Relaxed structures: CsPrCdSe3

In CsPrCdSe3, every Cs atom was replaced by K, Rb or Tl. Each began in the structure of CsPrCdSe3, and the atoms and the lattice relaxed within its symmetry.

TlPrCdSe3 (Cmcm), held on the lattice of CsPrCdSe3, spin-polarized, relaxed in PBEsol:
{"group": "Cmcm", "cell": {"a": 4.336, "b": 15.775, "c": 11.206}, "sites": [["Cd", "4c", 0, 0.4798, 0.75], ["Pr", "4a", 0, 0, 0], ["Se", "4c", 0, 0.0769, 0.75], ["Se", "8f", 0, 0.3809, 0.5629], ["Tl", "4c", 0, 0.2212, 0.25]]}
